Relaxed structures: InSbSe2Te

Biaxial strain was applied to InSbSe2Te in the (0001) plane. Positive strain is tensile. Indices refer to the conventional cell of the ordered crystal (R3m). The atoms and the rest of the lattice relaxed, so that the only stress is the imposed one.

InSbSe2Te (R3m), -2% biaxial strain in the (0001) plane, relaxed in PBE+D3(BJ):
{"group": "R3m", "cell": {"a": 4.039, "c": 28.686}, "sites": [["In", "3a", 0, 0, 0.5985], ["Sb", "3a", 0, 0, 0.3918], ["Se", "3a", 0, 0, 0.7787], ["Se", "3a", 0, 0, 0.993], ["Te", "3a", 0, 0, 0.209]]}

InSbSe2Te (R3m), -1% biaxial strain in the (0001) plane, relaxed in PBE+D3(BJ):
{"group": "R3m", "cell": {"a": 4.08, "c": 28.375}, "sites": [["In", "3a", 0, 0, 0.4017], ["Sb", "3a", 0, 0, 0.6081], ["Se", "3a", 0, 0, 0.0069], ["Se", "3a", 0, 0, 0.2213], ["Te", "3a", 0, 0, 0.7911]]}

InSbSe2Te (R3m), +1% biaxial strain in the (0001) plane, relaxed in PBE+D3(BJ):
{"group": "R3m", "cell": {"a": 4.162, "c": 27.709}, "sites": [["In", "3a", 0, 0, 0.4022], ["Sb", "3a", 0, 0, 0.6078], ["Se", "3a", 0, 0, 0.0066], ["Se", "3a", 0, 0, 0.2213], ["Te", "3a", 0, 0, 0.7913]]}

InSbSe2Te (R3m), +2% biaxial strain in the (0001) plane, relaxed in PBE+D3(BJ):
{"group": "R3m", "cell": {"a": 4.204, "c": 27.349}, "sites": [["In", "3a", 0, 0, 0.4025], ["Sb", "3a", 0, 0, 0.6076], ["Se", "3a", 0, 0, 0.0064], ["Se", "3a", 0, 0, 0.2211], ["Te", "3a", 0, 0, 0.7915]]}

InSbSe2Te (R3m), +2% biaxial strain in the (0001) plane, other dimensions held, relaxed in PBE+D3(BJ):
{"group": "R3m", "cell": {"a": 4.204, "c": 28.048}, "sites": [["In", "3a", 0, 0, 0.4017], ["Sb", "3a", 0, 0, 0.6085], ["Se", "3a", 0, 0, 0.0063], ["Se", "3a", 0, 0, 0.2231], ["Te", "3a", 0, 0, 0.7895]]}
